Relaxed structures: SnSi3O8

In SnSi3O8, one Sn atom in 4 was replaced by In or Bi. All runs used one cell of 48 atoms, in which the atoms and the lattice relaxed.

SnSi3O8 (Immm), relaxed in r2SCAN+D3(BJ):
{"group": "Immm", "cell": {"a": 5.627, "b": 6.022, "c": 6.225}, "sites": [["O", "4i", 0, 0, 0.1856], ["O", "4j", 0, 0.5, 0.3195], ["O", "8n", 0.2225, 0.2033, 0.5], ["Si", "2c", 0, 0, 0.5], ["Si", "4e", 0.2447, 0.5, 0.5], ["Sn", "2d", 0, 0.5, 0]]}

In substituting for Sn in SnSi3O8 (Immm), 1 in 4, relaxed in r2SCAN:
{"group": "Fmmm", "cell": {"a": 11.303, "b": 12.067, "c": 12.555}, "sites": [["In", "4b", 0, 0, 0.5], ["O", "8i", 0, 0, 0.1582], ["O", "8i", 0, 0, 0.3361], ["O", "16j", 0.25, 0.25, 0.0907], ["O", "16m", 0, 0.2489, 0.4074], ["O", "16n", 0.2497, 0, 0.1579], ["O", "16o", 0.138, 0.1022, 0], ["O", "16o", 0.143, 0.1032, 0.5], ["O", "32p", 0.1112, 0.1488, 0.249], ["Si", "8c", 0, 0.25, 0.25], ["Si", "8g", 0.2492, 0, 0.5], ["Si", "16n", 0.1213, 0, 0.2497], ["Si", "16o", 0.1281, 0.2481, 0.5], ["Sn", "4a", 0, 0, 0], ["Sn", "8f", 0.25, 0.25, 0.25]]}

In substituting for Sn in SnSi3O8 (Immm), 1 in 4, relaxed in PBEsol:
{"group": "Fmmm", "cell": {"a": 11.334, "b": 12.104, "c": 12.573}, "sites": [["In", "4b", 0, 0, 0.5], ["O", "8i", 0, 0, 0.1584], ["O", "8i", 0, 0, 0.3362], ["O", "16j", 0.25, 0.25, 0.0905], ["O", "16m", 0, 0.249, 0.4073], ["O", "16n", 0.2498, 0, 0.1579], ["O", "16o", 0.1381, 0.1022, 0], ["O", "16o", 0.1428, 0.1032, 0.5], ["O", "32p", 0.1111, 0.1487, 0.249], ["Si", "8c", 0, 0.25, 0.25], ["Si", "8g", 0.2492, 0, 0.5], ["Si", "16n", 0.1216, 0, 0.2498], ["Si", "16o", 0.1278, 0.2481, 0.5], ["Sn", "4a", 0, 0, 0], ["Sn", "8f", 0.25, 0.25, 0.25]]}

In substituting for Sn in SnSi3O8 (Immm), 1 in 4, relaxed in r2SCAN+D3(BJ):
{"group": "Fmmm", "cell": {"a": 11.287, "b": 12.034, "c": 12.513}, "sites": [["In", "4b", 0, 0, 0.5], ["O", "8i", 0, 0, 0.1581], ["O", "8i", 0, 0, 0.3362], ["O", "16j", 0.25, 0.25, 0.0908], ["O", "16m", 0, 0.2489, 0.4071], ["O", "16n", 0.2497, 0, 0.1577], ["O", "16o", 0.138, 0.1023, 0], ["O", "16o", 0.143, 0.1034, 0.5], ["O", "32p", 0.1112, 0.1486, 0.249], ["Si", "8c", 0, 0.25, 0.25], ["Si", "8g", 0.2492, 0, 0.5], ["Si", "16n", 0.1213, 0, 0.2497], ["Si", "16o", 0.128, 0.2481, 0.5], ["Sn", "4a", 0, 0, 0], ["Sn", "8f", 0.25, 0.25, 0.25]]}

Bi substituting for Sn in SnSi3O8 (Immm), 1 in 4, spin-polarized, relaxed in r2SCAN:
{"group": "Fmmm", "cell": {"a": 11.364, "b": 12.1, "c": 12.615}, "sites": [["Bi", "4b", 0, 0, 0.5], ["O", "8i", 0, 0, 0.157], ["O", "8i", 0, 0, 0.3323], ["O", "16j", 0.25, 0.25, 0.0906], ["O", "16m", 0, 0.247, 0.4082], ["O", "16n", 0.2487, 0, 0.158], ["O", "16o", 0.1368, 0.1019, 0], ["O", "16o", 0.1482, 0.1036, 0.5], ["O", "32p", 0.1113, 0.149, 0.2483], ["Si", "8c", 0, 0.25, 0.25], ["Si", "8g", 0.2464, 0, 0], ["Si", "16n", 0.1226, 0, 0.2464], ["Si", "16o", 0.1287, 0.2499, 0], ["Sn", "4a", 0, 0, 0], ["Sn", "8f", 0.25, 0.25, 0.25]]}

Bi substituting for Sn in SnSi3O8 (Immm), 1 in 4, spin-polarized, relaxed in PBEsol:
{"group": "Fmmm", "cell": {"a": 11.396, "b": 12.136, "c": 12.634}, "sites": [["Bi", "4b", 0, 0, 0.5], ["O", "8i", 0, 0, 0.1572], ["O", "8i", 0, 0, 0.3322], ["O", "16j", 0.25, 0.25, 0.0905], ["O", "16m", 0, 0.247, 0.4082], ["O", "16n", 0.2489, 0, 0.158], ["O", "16o", 0.137, 0.1019, 0], ["O", "16o", 0.1482, 0.1037, 0.5], ["O", "32p", 0.1112, 0.149, 0.2482], ["Si", "8c", 0, 0.25, 0.25], ["Si", "8g", 0.2465, 0, 0], ["Si", "16n", 0.1228, 0, 0.2465], ["Si", "16o", 0.1284, 0.2499, 0], ["Sn", "4a", 0, 0, 0], ["Sn", "8f", 0.25, 0.25, 0.25]]}

Bi substituting for Sn in SnSi3O8 (Immm), 1 in 4, spin-polarized, relaxed in r2SCAN+D3(BJ):
{"group": "Fmmm", "cell": {"a": 11.347, "b": 12.066, "c": 12.572}, "sites": [["Bi", "4b", 0, 0, 0.5], ["O", "8i", 0, 0, 0.157], ["O", "8i", 0, 0, 0.3324], ["O", "16j", 0.25, 0.25, 0.0907], ["O", "16m", 0, 0.247, 0.408], ["O", "16n", 0.2487, 0, 0.1578], ["O", "16o", 0.1368, 0.102, 0], ["O", "16o", 0.1481, 0.1037, 0.5], ["O", "32p", 0.1113, 0.1488, 0.2482], ["Si", "8c", 0, 0.25, 0.25], ["Si", "8g", 0.2465, 0, 0], ["Si", "16n", 0.1226, 0, 0.2464], ["Si", "16o", 0.1287, 0.2499, 0], ["Sn", "4a", 0, 0, 0], ["Sn", "8f", 0.25, 0.25, 0.25]]}
